Relaxed structures: Ru2CoNiGe4

Films of Ru2CoNiGe4 with (010) faces were cut to different thicknesses. Each has the bulk's composition, and bare surfaces. Indices refer to the conventional cell of the ordered crystal (Cm). The in-plane lattice was held at the bulk's, and all atoms relaxed.

Ru2CoNiGe4 (Cm), relaxed in PBEsol:
{"group": "Cm", "cell": {"a": 11.309, "b": 3.731, "c": 5.393, "beta": 101.43}, "sites": [["Co", "2a", 0.4899, 0.5, 0.0022], ["Ge", "2a", 0.065, 0.5, 0.2562], ["Ge", "2a", 0.1924, 0, 0.8639], ["Ge", "2a", 0.3227, 0.5, 0.1914], ["Ge", "2a", 0.4274, 0, 0.7288], ["Ni", "2a", 0.2022, 0, 0.2891], ["Ru", "2a", 0.0206, 0, 0.5268], ["Ru", "2a", 0.2797, 0.5, 0.6415]]}

The (010) surface of Ru2CoNiGe4 (Cm), 3.7 Å film, relaxed in r2SCAN:
16
Lattice="5.4032 -0.0056 0 -2.2552 11.1756 0 0 0 14.8656" pbc="T T F"
Ge 1.243 0.502 5.857
Ge 0.027 3.882 6.157
Ni 3.153 3.634 6.31
Ge 1.884 9.938 6.266
Co -1.133 5.715 7.038
Ru 1.529 5.502 7.118
Ge 2.956 7.583 7.071
Ru 0.232 7.927 7.398
Ru 1.359 2.339 7.467
Ru 0.401 11.09 7.748
Co -0.005 0.127 7.828
Ge 4.083 1.995 7.794
Ge 3.011 4.35 8.599
Ni 2.026 9.221 8.556
Ge -1.101 9.47 8.709
Ge 0.115 6.089 9.009

The (010) surface of Ru2CoNiGe4 (Cm), 3.7 Å film, relaxed in PBEsol:
16
Lattice="5.3932 -0.0002 0 -2.2399 11.085 0 0 0 14.8656" pbc="T T F"
Ge 1.206 0.456 5.899
Ge 0.035 3.822 6.136
Ni 3.144 3.607 6.292
Ge 1.909 9.902 6.284
Co -1.119 5.686 6.961
Ru 1.524 5.462 7.08
Ge 2.952 7.539 7.067
Ru 0.265 7.866 7.383
Ru 1.384 2.323 7.482
Ge 4.072 1.996 7.798
Ru 0.404 11.005 7.785
Co 0.001 0.143 7.904
Ge 3.029 4.359 8.582
Ni 2.024 9.15 8.574
Ge -1.085 9.364 8.73
Ge 0.086 5.998 8.966

The (010) surface of Ru2CoNiGe4 (Cm), 5.6 Å film, relaxed in r2SCAN:
24
Lattice="5.4032 -0.0056 0 -2.2552 11.1756 0 0 0 16.7312" pbc="T T F"
Ge 3.265 7.665 5.914
Ge 1.024 0.374 6.449
Ru 1.725 5.896 6.44
Ge 1.729 10.052 6.434
Ru 0.163 8.129 6.465
Co -0.932 5.666 6.551
Ge 0.434 3.818 6.777
Ni 2.9 3.561 7.101
Ge 3.862 1.789 8.366
Ru 1.049 2.054 8.366
Ge 3.087 5.467 8.366
Ge 0.371 6.507 8.366
Ni 1.942 8.598 8.366
Ge -1.214 8.838 8.366
Ru 0.226 10.718 8.366
Co 2.881 10.926 8.366
Ni 2.9 3.561 9.63
Ge 0.434 3.818 9.954
Co -0.932 5.666 10.18
Ge 1.024 0.374 10.282
Ru 1.725 5.896 10.291
Ru 0.163 8.129 10.266
Ge 1.729 10.052 10.297
Ge 3.265 7.665 10.817

The (010) surface of Ru2CoNiGe4 (Cm), 5.6 Å film, relaxed in PBEsol:
24
Lattice="5.3932 -0.0002 0 -2.2399 11.085 0 0 0 16.7312" pbc="T T F"
Ge 3.244 7.626 5.933
Ge 1.058 0.336 6.445
Ru 1.706 5.856 6.441
Ge 1.752 9.98 6.432
Co -0.934 5.628 6.548
Ru 0.163 8.08 6.466
Ge 0.411 3.772 6.809
Ni 2.899 3.552 7.093
Ge 3.887 1.799 8.366
Ru 1.121 2.018 8.366
Ge 3.074 5.456 8.366
Ge 0.357 6.457 8.366
Ni 1.937 8.491 8.366
Ge -1.22 8.762 8.366
Ru 0.258 10.608 8.366
Co 2.892 10.848 8.366
Ni 2.899 3.552 9.638
Ge 0.411 3.772 9.923
Co -0.934 5.628 10.183
Ge 1.058 0.336 10.286
Ru 1.706 5.856 10.29
Ru 0.163 8.08 10.265
Ge 1.752 9.98 10.299
Ge 3.244 7.626 10.798

The (010) surface of Ru2CoNiGe4 (Cm), 7.5 Å film, relaxed in r2SCAN:
32
Lattice="5.4032 -0.0056 0 -2.2552 11.1756 0 0 0 18.5968" pbc="T T F"
Ge 1.16 0.605 6.201
Ge 0.066 3.74 6.395
Ge 3.058 7.633 6.448
Ge 1.888 9.963 6.427
Ni 3.178 3.562 6.635
Co -1.071 5.744 6.712
Ru 1.536 5.617 6.753
Ru 0.246 8.035 6.822
Ru 1.378 2.361 8.018
Ru 0.302 10.911 8.034
Ge 3.995 1.938 8.097
Co 5.304 0.005 8.162
Ge 3.019 5.019 8.482
Ge 0.202 6.369 8.616
Ni 1.997 8.843 8.619
Ge -1.076 9.014 8.624
Ge 1.33 0.782 9.981
Ni 3.124 3.255 9.978
Ge 0.052 3.426 9.972
Ge 1.892 10.607 10.115
Co 4.176 5.593 10.435
Ge 2.867 7.526 10.499
Ru 1.43 5.323 10.562
Ru 0.251 7.948 10.578
Ru 2.664 0.03 11.844
Ru 1.374 2.448 11.775
Co 0.057 0.156 11.885
Ni 2.051 9.15 11.962
Ge 4.185 2.045 12.149
Ge 3.016 4.376 12.17
Ge -1.061 9.328 12.202
Ge 0.032 6.193 12.396

The (010) surface of Ru2CoNiGe4 (Cm), 7.5 Å film, relaxed in PBEsol:
32
Lattice="5.3932 -0.0002 0 -2.2399 11.085 0 0 0 18.5968" pbc="T T F"
Ge 1.136 0.593 6.2
Ge 0.071 3.695 6.406
Ge 1.906 9.911 6.413
Ge 3.06 7.585 6.475
Ni 3.166 3.537 6.627
Ru 1.541 5.58 6.74
Co -1.058 5.701 6.716
Ru 0.26 7.986 6.82
Ru 1.391 2.341 8.024
Ru 0.32 10.822 8.027
Ge 3.979 1.92 8.107
Co 5.3 0.007 8.182
Ge 3.002 4.98 8.484
Ge 0.223 6.317 8.615
Ni 1.991 8.76 8.607
Ge -1.062 8.943 8.648
Ge 0.058 3.4 9.949
Ge 1.343 0.775 9.981
Ni 3.111 3.218 9.99
Ge 1.882 10.523 10.113
Co 4.18 5.549 10.415
Ge 2.859 7.463 10.49
Ru 1.44 5.28 10.569
Ru 0.271 7.884 10.573
Ru 1.38 2.443 11.777
Ru 2.661 0.037 11.857
Co 0.062 0.158 11.881
Ni 2.046 9.08 11.969
Ge 4.18 2.043 12.121
Ge 3.026 4.368 12.184
Ge -1.049 9.238 12.191
Ge 0.016 6.135 12.397

The (010) surface of Ru2CoNiGe4 (Cm), 9.3 Å film, relaxed in r2SCAN:
40
Lattice="5.4032 -0.0056 0 -2.2552 11.1756 0 0 0 20.4623" pbc="T T F"
Ge 3.072 7.583 6.239
Ge 1.232 0.967 6.42
Ge 0.176 3.597 6.476
Ru 1.608 5.576 6.547
Ge 1.791 10.099 6.465
Co -1.049 5.639 6.556
Ru 0.228 8.071 6.597
Ni 3.214 3.406 6.654
Ru 0.253 10.911 8.249
Co 5.275 0.038 8.258
Ge 3.998 1.977 8.326
Ge 3.026 4.942 8.349
Ge 0.245 6.383 8.337
Ge -1.176 9.002 8.336
Ru 1.425 2.387 8.477
Ni 1.951 8.882 8.519
Ge 1.191 0.619 10.231
Ni 3.188 3.337 10.231
Ge 0.041 3.462 10.231
Ru 1.501 5.369 10.231
Co -1.122 5.638 10.231
Ge 2.932 7.545 10.231
Ru 0.233 7.994 10.231
Ge 1.756 10.52 10.231
Ni 1.951 8.882 11.944
Ru 1.425 2.387 11.986
Ge 3.998 1.977 12.136
Ge 3.026 4.942 12.114
Ge 0.245 6.383 12.125
Ge -1.176 9.002 12.126
Co 5.275 0.038 12.204
Ru 0.253 10.911 12.213
Ni 3.214 3.406 13.808
Co -1.049 5.639 13.906
Ru 1.608 5.576 13.915
Ru 0.228 8.071 13.865
Ge 1.232 0.967 14.042
Ge 0.176 3.597 13.986
Ge 1.791 10.099 13.997
Ge 3.072 7.583 14.223

The (010) surface of Ru2CoNiGe4 (Cm), 9.3 Å film, relaxed in PBEsol:
40
Lattice="5.3932 -0.0002 0 -2.2399 11.085 0 0 0 20.4623" pbc="T T F"
Ge 3.052 7.547 6.288
Ge 1.254 0.948 6.415
Ge 0.159 3.57 6.51
Ge 1.816 10.053 6.453
Ni 3.181 3.371 6.648
Ru 1.6 5.533 6.553
Co -1.054 5.607 6.555
Ru 0.26 8.014 6.604
Co 5.284 0.044 8.272
Ge 3.983 1.956 8.337
Ge 0.24 6.326 8.347
Ru 0.283 10.827 8.254
Ge 3.026 4.903 8.352
Ge -1.156 8.931 8.356
Ru 1.425 2.376 8.47
Ni 1.958 8.796 8.495
Ge 1.211 0.62 10.231
Ni 3.168 3.298 10.231
Ge 0.034 3.424 10.231
Ru 1.502 5.317 10.231
Co -1.115 5.591 10.231
Ge 2.911 7.477 10.231
Ru 0.253 7.939 10.231
Ge 1.783 10.424 10.231
Ru 1.425 2.376 11.993
Ni 1.958 8.796 11.968
Ge 3.983 1.956 12.126
Ge 3.026 4.903 12.11
Ge 0.24 6.326 12.115
Ge -1.156 8.931 12.106
Co 5.284 0.044 12.19
Ru 0.283 10.827 12.208
Ni 3.181 3.371 13.814
Ru 1.6 5.533 13.91
Co -1.054 5.607 13.907
Ru 0.26 8.014 13.858
Ge 1.254 0.948 14.048
Ge 0.159 3.57 13.952
Ge 1.816 10.053 14.009
Ge 3.052 7.547 14.175
